Zr3VC3N (R3m)

This crystal was built from Ti3MoC3N (R3m; itself made from Ti4C3N by substitution) by replacing Mo by V, then replacing Ti by Zr.

Our DFT code relaxed the cell in r2SCAN, with our DFT code's soft PAW datasets, plane waves to 500 eV, Gaussian smearing of 0.1 eV. A copy was also relaxed with PBEsol (our DFT code) and the machine-learned potential PET-MAD-S 1.6.

Computing times, on virtual CPUs of a shared AMD EPYC server
Method | k-points | One run
r2SCAN (our DFT code) | 13×13×4 | 2 min on 1 CPU
r2SCAN (VASP) | 13×13×4 | not given
PBEsol (our DFT code) | 13×13×4 | 84 s on 1 CPU
r2SCAN+D3(BJ) (our DFT code) | 13×13×4 | 91 s on 1 CPU
PET-MAD-S 1.6 | n/a | under 1 s on 1 CPU
PBEsol+DMFT (w2dynamics) | 12×12×12 | not given
One run is the wall time to compute the 8-atom cell from scratch, at fixed geometry with those k-points, plus any analysis of its bands, orbitals and charges, which differs between methods. DMFT's k-points and times are for primitive cells, which can have fewer atoms, and one run covers its bands and all the iterations of its loop.

The formation energy's elemental references include diamond-cubic C. The density of states is a broadened average over interpolated bands, and can be 20% or more from the value at the Fermi level itself.

data_Zr3VC3N
_symmetry_space_group_name_H-M 'R3m'
_symmetry_Int_Tables_number 160
_cell_length_a 3.238
_cell_length_b 3.238
_cell_length_c 31.113
_cell_angle_alpha 90
_cell_angle_beta 90
_cell_angle_gamma 120
loop_
_atom_site_label
_atom_site_fract_x
_atom_site_fract_y
_atom_site_fract_z
C1 0 0 0.2452
C2 0 0 0.5062
C3 0 0 0.75
N1 0 0 0.9981
Zr1 0 0 0.1303
Zr2 0 0 0.376
Zr3 0 0 0.6191
V1 0 0 0.875

Property | r2SCAN | PBEsol | PET-MAD-S 1.6
Formation energy (eV/atom) | −1.139 | −1.050 | −1.163
Volume per atom (Å³) | 11.77 | 11.48 | 11.79
Bulk modulus (GPa) | n/a | 258 | 223
Density of states at E_F (states/eV per atom) | 0.21 | 0.25 | n/a
Shear modulus (GPa) | n/a | 183 | 165
Debye temperature from elasticity (K) | n/a | 758 | 723

It has no band gap in r2SCAN, and the states at the Fermi level are mainly V d and Zr d. SOGGA in the program VASP has no result, as its relaxation didn't settle in 14 steps. The hybrid HSEsol in our DFT code has no result, as its relaxation didn't settle in 14 steps. Dynamical mean-field theory (PBEsol+DMFT in w2dynamics; U = 5.8 eV and J = 0.64 eV on V d; a static U of 6 eV on N p) describes the paramagnet at 600 K. Such results depend on U and J, and some true Mott insulators stay metals. The paramagnet is a Fermi liquid. It has a mass enhancement of 1.2 and no large unscreened d moment.

At 0 K, PBEsol finds no imaginary vibration at the zone centre.